Relaxed structures: CaZrN2

In CaZrN2, every Ca atom was replaced by Ba or Pb. Each began in the structure of CaZrN2, and the atoms and the lattice relaxed within its symmetry.

CaZrN2 (R-3m), relaxed in PBEsol (our DFT code):
{"group": "R-3m", "cell": {"a": 3.286, "c": 16.668}, "sites": [["Ca", "3a", 0, 0, 0], ["N", "6c", 0, 0, 0.2385], ["Zr", "3b", 0, 0, 0.5]]}

CaZrN2 (R-3m), relaxed in AM05 (VASP):
{"group": "R-3m", "cell": {"a": 3.288, "c": 16.701}, "sites": [["Ca", "3a", 0, 0, 0], ["N", "6c", 0, 0, 0.2383], ["Zr", "3b", 0, 0, 0.5]]}

CaZrN2 (R-3m), relaxed in vdW-DF3-opt2 (Quantum ESPRESSO):
{"group": "R-3m", "cell": {"a": 3.301, "c": 16.732}, "sites": [["Ca", "3a", 0, 0, 0], ["N", "6c", 0, 0, 0.2387], ["Zr", "3b", 0, 0, 0.5]]}

CaZrN2 (R-3m), relaxed in r2SCAN+SOC (our DFT code):
{"group": "R-3m", "cell": {"a": 3.31, "c": 16.79}, "sites": [["Ca", "3a", 0, 0, 0], ["N", "6c", 0, 0, 0.2383], ["Zr", "3b", 0, 0, 0.5]]}

CaZrN2 (R-3m), relaxed in HISS (our DFT code):
{"group": "R-3m", "cell": {"a": 3.294, "c": 16.744}, "sites": [["Ca", "3a", 0, 0, 0], ["N", "6c", 0, 0, 0.2377], ["Zr", "3b", 0, 0, 0.5]]}

BaZrN2 (R-3m), unstable to distortion according to a learned potential, relaxed in PBEsol (our DFT code):
{"group": "R-3m", "cell": {"a": 3.381, "c": 18.75}, "sites": [["Ba", "3a", 0, 0, 0], ["N", "6c", 0, 0, 0.2286], ["Zr", "3b", 0, 0, 0.5]]}

BaZrN2 (R-3m), unstable to distortion according to a learned potential, relaxed in AM05 (VASP):
{"group": "R-3m", "cell": {"a": 3.383, "c": 18.759}, "sites": [["Ba", "3a", 0, 0, 0], ["N", "6c", 0, 0, 0.2286], ["Zr", "3b", 0, 0, 0.5]]}

BaZrN2 (R-3m), unstable to distortion according to a learned potential, relaxed in r2SCAN+SOC (our DFT code):
{"group": "R-3m", "cell": {"a": 3.415, "c": 18.908}, "sites": [["Ba", "3a", 0, 0, 0], ["N", "6c", 0, 0, 0.2284], ["Zr", "3b", 0, 0, 0.5]]}

BaZrN2 (R-3m), unstable to distortion according to a learned potential, relaxed in HSE06 (our DFT code):
{"group": "R-3m", "cell": {"a": 3.402, "c": 18.817}, "sites": [["Ba", "3a", 0, 0, 0], ["N", "6c", 0, 0, 0.2285], ["Zr", "3b", 0, 0, 0.5]]}

BaZrN2 (R-3m), unstable to distortion according to a learned potential, relaxed in HISS (our DFT code):
{"group": "R-3m", "cell": {"a": 3.394, "c": 18.807}, "sites": [["Ba", "3a", 0, 0, 0], ["N", "6c", 0, 0, 0.2284], ["Zr", "3b", 0, 0, 0.5]]}

PbZrN2 (R-3m), unstable to distortion according to a learned potential, relaxed in PBEsol (our DFT code):
{"group": "R-3m", "cell": {"a": 3.334, "c": 18.066}, "sites": [["N", "6c", 0, 0, 0.2297], ["Pb", "3a", 0, 0, 0], ["Zr", "3b", 0, 0, 0.5]]}

PbZrN2 (R-3m), unstable to distortion according to a learned potential, relaxed in AM05 (VASP):
{"group": "R-3m", "cell": {"a": 3.334, "c": 18.071}, "sites": [["N", "6c", 0, 0, 0.2297], ["Pb", "3a", 0, 0, 0], ["Zr", "3b", 0, 0, 0.5]]}

PbZrN2 (R-3m), unstable to distortion according to a learned potential, relaxed in vdW-DF3-opt2 (Quantum ESPRESSO):
{"group": "R-3m", "cell": {"a": 3.355, "c": 18.156}, "sites": [["N", "6c", 0, 0, 0.2296], ["Pb", "3a", 0, 0, 0], ["Zr", "3b", 0, 0, 0.5]]}

PbZrN2 (R-3m), unstable to distortion according to a learned potential, relaxed in r2SCAN+SOC (our DFT code):
{"group": "R-3m", "cell": {"a": 3.36, "c": 18.199}, "sites": [["N", "6c", 0, 0, 0.2293], ["Pb", "3a", 0, 0, 0], ["Zr", "3b", 0, 0, 0.5]]}

PbZrN2 (R-3m), unstable to distortion according to a learned potential, relaxed in HSE06 (our DFT code):
{"group": "R-3m", "cell": {"a": 3.346, "c": 18.125}, "sites": [["N", "6c", 0, 0, 0.2296], ["Pb", "3a", 0, 0, 0], ["Zr", "3b", 0, 0, 0.5]]}

PbZrN2 (R-3m), unstable to distortion according to a learned potential, relaxed in HISS (our DFT code):
{"group": "R-3m", "cell": {"a": 3.337, "c": 18.088}, "sites": [["N", "6c", 0, 0, 0.2297], ["Pb", "3a", 0, 0, 0], ["Zr", "3b", 0, 0, 0.5]]}

PbZrN2 (R-3m), held on the lattice of CaZrN2, relaxed in r2SCAN (our DFT code):
{"group": "R-3m", "cell": {"a": 3.31, "c": 16.79}, "sites": [["N", "6c", 0, 0, 0.2312], ["Pb", "3a", 0, 0, 0], ["Zr", "3b", 0, 0, 0.5]]}

PbZrN2 (R-3m), held on the lattice of CaZrN2, relaxed in PBEsol (our DFT code):
{"group": "R-3m", "cell": {"a": 3.286, "c": 16.667}, "sites": [["N", "6c", 0, 0, 0.2313], ["Pb", "3a", 0, 0, 0], ["Zr", "3b", 0, 0, 0.5]]}

PbZrN2 (R-3m), held on the lattice of CaZrN2, relaxed in AM05 (VASP):
{"group": "R-3m", "cell": {"a": 3.289, "c": 16.701}, "sites": [["N", "6c", 0, 0, 0.2312], ["Pb", "3a", 0, 0, 0], ["Zr", "3b", 0, 0, 0.5]]}

PbZrN2 (R-3m), held on the lattice of CaZrN2, relaxed in r2SCAN+SOC (our DFT code):
{"group": "R-3m", "cell": {"a": 3.31, "c": 16.79}, "sites": [["N", "6c", 0, 0, 0.231], ["Pb", "3a", 0, 0, 0], ["Zr", "3b", 0, 0, 0.5]]}

PbZrN2 (R-3m), held on the lattice of CaZrN2, relaxed in HSE06 (our DFT code):
{"group": "R-3m", "cell": {"a": 3.3, "c": 16.769}, "sites": [["N", "6c", 0, 0, 0.2311], ["Pb", "3a", 0, 0, 0], ["Zr", "3b", 0, 0, 0.5]]}

PbZrN2 (R-3m), held on the lattice of CaZrN2, relaxed in HISS (our DFT code):
{"group": "R-3m", "cell": {"a": 3.294, "c": 16.744}, "sites": [["N", "6c", 0, 0, 0.2311], ["Pb", "3a", 0, 0, 0], ["Zr", "3b", 0, 0, 0.5]]}
